Relaxed structures: Sc3RhGa3Si2

In Sc3RhGa3Si2, one Sc atom in 9 was replaced by Mg, Zr or La. All runs used one cell of 27 atoms, in which the atoms and the lattice relaxed.

Sc3RhGa3Si2 (P31m), relaxed in r2SCAN:
{"group": "P31m", "cell": {"a": 6.574, "c": 4.032}, "sites": [["Ga", "3c", 0, 0.7549, 0.5001], ["Rh", "1a", 0, 0, 0], ["Sc", "3c", 0, 0.4163, 0], ["Si", "2b", "1/3", "2/3", 0.4999]]}

Sc3RhGa3Si2 (P31m), relaxed in PBEsol:
{"group": "P31m", "cell": {"a": 6.537, "c": 3.997}, "sites": [["Ga", "3c", 0, 0.2454, 0.4999], ["Rh", "1a", 0, 0, 0], ["Sc", "3c", 0, 0.5829, 0], ["Si", "2b", "1/3", "2/3", 0.5001]]}

Sc3RhGa3Si2 (P31m), relaxed in r2SCAN+D3(BJ)-ATM:
{"group": "P31m", "cell": {"a": 6.546, "c": 4.018}, "sites": [["Ga", "3c", 0, 0.7546, 0.5001], ["Rh", "1a", 0, 0, 0], ["Sc", "3c", 0, 0.4168, 0], ["Si", "2b", "1/3", "2/3", 0.4999]]}

Mg substituting for Sc in Sc3RhGa3Si2 (P31m), 1 in 9, relaxed in r2SCAN:
27
Lattice="6.5693 0 4.0471 -3.2839 5.6722 4.0458 -3.2839 -5.6722 4.0458" pbc="T T T"
Rh 0.009 0 0.01
Ga 0.799 -1.399 2.024
Ga -1.597 0 2.025
Ga 0.799 1.399 2.024
Rh 0.006 0 4.036
Sc -1.374 -2.409 4.056
Sc 2.747 0 4.089
Sc -1.374 2.409 4.056
Si 0.009 -3.782 6.086
Si -3.282 -1.882 6.062
Si 3.287 -1.895 6.061
Ga 0.807 -1.389 6.066
Ga -1.604 0 6.066
Ga 0.807 1.389 6.066
Si -3.282 1.882 6.062
Si 3.287 1.895 6.061
Si 0.009 3.782 6.086
Sc 2.768 0 8.049
Sc 1.914 -3.299 8.092
Sc -1.387 -2.348 8.083
Mg -3.872 0 8.096
Rh 0.026 0 8.091
Sc -1.387 2.348 8.083
Sc 1.914 3.299 8.092
Ga 0.798 -1.385 10.118
Ga -1.607 0 10.114
Ga 0.798 1.385 10.118

Mg substituting for Sc in Sc3RhGa3Si2 (P31m), 1 in 9, relaxed in PBEsol:
27
Lattice="6.5339 0 4.0145 -3.2661 5.6429 4.013 -3.2661 -5.6429 4.013" pbc="T T T"
Rh 0.015 0 0.011
Ga 0.794 -1.395 2.01
Ga -1.59 0 2.007
Ga 0.794 1.395 2.01
Sc -1.368 -2.4 4.023
Rh 0.006 0 4.004
Sc -1.368 2.4 4.023
Sc 2.735 0 4.057
Si 0.007 -3.762 6.042
Si -3.265 -1.873 6.007
Si 3.269 -1.885 6.012
Ga 0.804 -1.383 6.017
Ga -1.595 0 6.012
Ga 0.804 1.383 6.017
Si -3.265 1.873 6.007
Si 3.269 1.885 6.012
Si 0.007 3.762 6.042
Sc 1.902 -3.281 8.026
Sc -1.383 -2.34 8.019
Mg -3.835 0 8.031
Rh 0.023 0 8.025
Sc 2.756 0 7.984
Sc -1.383 2.34 8.019
Sc 1.902 3.281 8.026
Ga 0.793 -1.381 10.033
Ga -1.597 0 10.038
Ga 0.793 1.381 10.033

Mg substituting for Sc in Sc3RhGa3Si2 (P31m), 1 in 9, relaxed in r2SCAN+D3(BJ)-ATM:
27
Lattice="6.5401 0 4.0339 -3.2693 5.649 4.0327 -3.2693 -5.649 4.0327" pbc="T T T"
Rh 0.011 0 0.01
Ga 0.796 -1.395 2.018
Ga -1.591 0 2.017
Ga 0.796 1.395 2.018
Sc -1.369 -2.402 4.043
Rh 0.006 0 4.023
Sc -1.369 2.402 4.043
Sc 2.739 0 4.076
Si -3.267 -1.873 6.043
Si 3.272 -1.888 6.042
Ga 0.804 -1.385 6.046
Ga -1.599 0 6.046
Ga 0.804 1.385 6.046
Si -3.267 1.873 6.043
Si 3.272 1.888 6.042
Si 0.008 -3.768 6.066
Si 0.008 3.768 6.066
Sc 2.759 0 8.023
Sc 1.904 -3.283 8.066
Sc -1.383 -2.341 8.056
Mg -3.848 0 8.07
Rh 0.026 0 8.064
Sc -1.383 2.341 8.056
Sc 1.904 3.283 8.066
Ga 0.795 -1.381 10.085
Ga -1.602 0 10.082
Ga 0.795 1.381 10.085

Zr substituting for Sc in Sc3RhGa3Si2 (P31m), 1 in 9, relaxed in r2SCAN:
27
Lattice="6.5849 0 4.0245 -3.2925 5.6896 4.0246 -3.2925 -5.6896 4.0246" pbc="T T T"
Rh 0.005 0 0.004
Ga 0.81 -1.397 2.026
Ga -1.622 0 2.014
Ga 0.81 1.397 2.026
Sc -1.374 -2.355 4.025
Rh 0.003 0 4.027
Sc 2.737 0 4.007
Sc -1.374 2.355 4.025
Si -0.002 -3.799 6.033
Si -3.294 -1.896 6.033
Si 3.293 -1.895 6.041
Ga 0.808 -1.401 6.032
Ga -1.605 0 6.034
Ga 0.808 1.401 6.032
Si -3.294 1.896 6.033
Si 3.293 1.895 6.041
Si -0.002 3.799 6.033
Sc 1.917 -3.327 8.045
Zr -3.843 0 8.04
Rh -0.001 0 8.044
Sc 1.917 3.327 8.045
Sc -1.367 -2.368 8.053
Sc 2.725 0 8.076
Sc -1.367 2.368 8.053
Ga 0.812 -1.394 10.054
Ga -1.606 0 10.063
Ga 0.812 1.394 10.054

Zr substituting for Sc in Sc3RhGa3Si2 (P31m), 1 in 9, relaxed in PBEsol:
27
Lattice="6.5523 0 3.985 -3.2761 5.6626 3.985 -3.2761 -5.6626 3.985" pbc="T T T"
Rh 0.002 0 0.003
Ga 0.808 -1.392 2.004
Ga -1.615 0 1.994
Ga 0.808 1.392 2.004
Sc -1.369 -2.348 3.985
Rh 0.002 0 3.986
Sc 2.729 0 3.97
Sc -1.369 2.348 3.985
Si -0.001 -3.779 5.973
Si -3.277 -1.888 5.975
Si 3.276 -1.886 5.982
Ga 0.806 -1.395 5.973
Ga -1.602 0 5.975
Ga 0.806 1.395 5.973
Si -3.277 1.888 5.975
Si 3.276 1.886 5.982
Si -0.001 3.779 5.973
Sc 1.905 -3.305 7.967
Sc -1.362 -2.361 7.974
Zr -3.817 0 7.963
Rh -0.002 0 7.966
Sc 2.717 0 7.992
Sc -1.362 2.361 7.974
Sc 1.905 3.305 7.967
Ga 0.809 -1.391 9.957
Ga -1.602 0 9.963
Ga 0.809 1.391 9.957

Zr substituting for Sc in Sc3RhGa3Si2 (P31m), 1 in 9, relaxed in r2SCAN+D3(BJ)-ATM:
27
Lattice="6.558 0 4.011 -3.2792 5.667 4.0113 -3.2792 -5.667 4.0113" pbc="T T T"
Rh 0.002 0 0.004
Ga 0.808 -1.393 2.018
Ga -1.617 0 2.008
Ga 0.808 1.393 2.018
Sc -1.369 -2.349 4.012
Rh 0.003 0 4.013
Sc 2.73 0 3.994
Sc -1.369 2.349 4.012
Si -0.002 -3.783 6.014
Si -3.28 -1.889 6.013
Si 3.279 -1.887 6.021
Ga 0.806 -1.396 6.012
Ga -1.601 0 6.013
Ga 0.806 1.396 6.012
Si -3.28 1.889 6.013
Si 3.279 1.887 6.021
Si -0.002 3.783 6.014
Sc 1.907 -3.31 8.019
Sc -1.363 -2.362 8.026
Zr -3.825 0 8.013
Rh -0.002 0 8.017
Sc 2.717 0 8.049
Sc -1.363 2.362 8.026
Sc 1.907 3.31 8.019
Ga 0.809 -1.39 10.021
Ga -1.602 0 10.029
Ga 0.809 1.39 10.021

La substituting for Sc in Sc3RhGa3Si2 (P31m), 1 in 9, relaxed in r2SCAN:
27
Lattice="6.6015 0 4.0812 -3.3019 5.7965 4.0832 -3.3019 -5.7965 4.0832" pbc="T T T"
Ga 0.78 -1.416 2.05
Ga -1.632 0 2.067
Ga 0.78 1.416 2.05
Sc -1.345 -2.376 4.056
Rh 0.021 0 4.089
Sc 2.76 0 4.061
Rh 6.478 0 4.084
Sc -1.345 2.376 4.056
Si -3.287 -1.995 6.064
Si 3.298 -1.912 6.127
Ga 0.822 -1.39 6.148
Ga -1.57 0 6.074
Ga 0.822 1.39 6.148
Si 3.298 1.912 6.127
Si -3.287 1.995 6.064
Si 0.005 -3.786 6.168
Si 0.005 3.786 6.168
Sc 1.944 -3.394 8.164
Sc -1.35 -2.437 8.19
La -3.848 0 8.154
Rh -0.043 0 8.171
Sc 2.738 0 8.188
Sc -1.35 2.437 8.19
Sc 1.944 3.394 8.164
Ga 0.766 -1.455 10.182
Ga -1.599 0 10.236
Ga 0.766 1.455 10.182

La substituting for Sc in Sc3RhGa3Si2 (P31m), 1 in 9, relaxed in PBEsol:
27
Lattice="6.5595 0 4.0433 -3.2809 5.7613 4.0451 -3.2809 -5.7613 4.0451" pbc="T T T"
Ga 0.779 -1.409 2.028
Ga 0.779 1.409 2.028
Ga -1.623 0 2.052
Sc -1.338 -2.369 4.019
Rh 0.023 0 4.049
Sc 2.75 0 4.025
Rh 6.439 0 4.047
Sc -1.338 2.369 4.019
Si -3.265 -1.979 6.009
Ga -1.569 0 6.018
Si -3.265 1.979 6.009
Si 0.006 -3.766 6.109
Si 3.279 -1.903 6.07
Ga 0.817 -1.384 6.09
Ga 0.817 1.384 6.09
Si 3.279 1.903 6.07
Si 0.006 3.766 6.109
Sc 1.928 -3.366 8.088
Sc -1.345 -2.424 8.113
La -3.825 0 8.077
Rh -0.041 0 8.095
Sc 2.727 0 8.111
Sc -1.345 2.424 8.113
Sc 1.928 3.366 8.088
Ga 0.762 -1.442 10.091
Ga -1.6 0 10.136
Ga 0.762 1.442 10.091

La substituting for Sc in Sc3RhGa3Si2 (P31m), 1 in 9, relaxed in r2SCAN+D3(BJ)-ATM:
27
Lattice="6.5734 0 4.0678 -3.2879 5.7716 4.0697 -3.2879 -5.7716 4.0697" pbc="T T T"
Ga 0.778 -1.412 2.043
Ga 0.778 1.412 2.043
Ga -1.627 0 2.061
Sc -1.34 -2.37 4.042
Sc 2.752 0 4.048
Sc -1.34 2.37 4.042
Rh 0.021 0 4.075
Rh 6.451 0 4.071
Si -3.273 -1.985 6.044
Si -3.273 1.985 6.044
Si 0.005 -3.77 6.148
Si 3.284 -1.904 6.107
Ga 0.82 -1.385 6.128
Ga -1.566 0 6.053
Ga 0.82 1.385 6.128
Si 3.284 1.904 6.107
Si 0.005 3.77 6.148
Sc 1.933 -3.375 8.137
La -3.831 0 8.126
Rh -0.043 0 8.144
Sc 1.933 3.375 8.137
Sc -1.347 -2.428 8.163
Sc 2.73 0 8.161
Sc -1.347 2.428 8.163
Ga 0.764 -1.45 10.149
Ga 0.764 1.45 10.149
Ga -1.595 0 10.202
